Relaxed structures: MgTiSc2

In MgTiSc2 at 8 GPa, every Ti atom was replaced by Nb or Ta. Each began in the structure of MgTiSc2, and the atoms and the lattice relaxed at 8 GPa within its symmetry.

MgTaSc2 (Pmm2), at 8 GPa, relaxed in PBEsol (VASP):
{"group": "Pmm2", "cell": {"a": 2.918, "b": 4.761, "c": 5.468}, "sites": [["Mg", "1d", 0.5, 0.5, 0.1848], ["Sc", "1a", 0, 0, 0.9775], ["Sc", "1c", 0.5, 0, 0.4992], ["Ta", "1b", 0, 0.5, 0.6718]]}
